Relaxed structures: Cu2O

One point defect at a time was put into Cu2O: Cu vacancy; F interstitial. The perfect cell has 24 atoms. Its lattice was held, and the atoms relaxed.

A neutral F interstitial in Cu2O (Pn-3m), 24-atom cell, spin-polarized, relaxed in PBEsol (VASP):
{"group": "I-42m", "cell": {"a": 8.463, "c": 8.463}, "sites": [["Cu", "8i", 0.1279, 0.1279, 0.3296], ["Cu", "8i", 0.1361, 0.1361, 0.893], ["Cu", "16j", 0.1231, 0.3679, 0.6273], ["F", "2b", 0, 0, 0.5], ["O", "4d", 0, 0.5, 0.25], ["O", "4e", 0, 0, 0.1998], ["O", "8i", 0.2308, 0.2308, 0.4962]]}
